Relaxed structures: RuFeP2

Biaxial strain was applied to RuFeP2 in the (001) plane. Positive strain is tensile. Indices refer to the conventional cell of the ordered crystal (P21/m). The atoms and the rest of the lattice relaxed, so that the only stress is the imposed one.

RuFeP2 (P21/m), -0.5% biaxial strain in the (001) plane, spin-polarized, relaxed in PBEsol (VASP):
{"group": "P2_1/m", "cell": {"a": 5.286, "b": 3.034, "c": 5.978, "beta": 91.16}, "sites": [["Fe", "2e", 0.0005, 0.25, 0.7977], ["P", "2e", 0.1735, 0.25, 0.4327], ["P", "2e", 0.2904, 0.75, 0.9382], ["Ru", "2e", 0.4985, 0.25, 0.7053]]}

RuFeP2 (P21/m), +0.5% biaxial strain in the (001) plane, spin-polarized, relaxed in PBEsol (VASP):
{"group": "P2_1/m", "cell": {"a": 5.339, "b": 3.064, "c": 5.929, "beta": 91.07}, "sites": [["Fe", "2e", 0.0006, 0.25, 0.7974], ["P", "2e", 0.1733, 0.25, 0.432], ["P", "2e", 0.29, 0.75, 0.937], ["Ru", "2e", 0.4987, 0.25, 0.7052]]}

RuFeP2 (P21/m), +1% biaxial strain in the (001) plane, spin-polarized, relaxed in PBEsol (VASP):
{"group": "P2_1/m", "cell": {"a": 5.366, "b": 3.079, "c": 5.905, "beta": 91.03}, "sites": [["Fe", "2e", 0.0006, 0.25, 0.7973], ["P", "2e", 0.1733, 0.25, 0.4316], ["P", "2e", 0.2898, 0.75, 0.9364], ["Ru", "2e", 0.4987, 0.25, 0.7052]]}

RuFeP2 (P21/m), +1% biaxial strain in the (001) plane, other dimensions held, spin-polarized, relaxed in PBEsol (VASP):
{"group": "P2_1/m", "cell": {"a": 5.366, "b": 3.079, "c": 5.954, "beta": 91.13}, "sites": [["Fe", "2e", 0.0006, 0.75, 0.2028], ["P", "2e", 0.1742, 0.25, 0.4316], ["P", "2e", 0.2898, 0.75, 0.9367], ["Ru", "2e", 0.4974, 0.25, 0.7056]]}
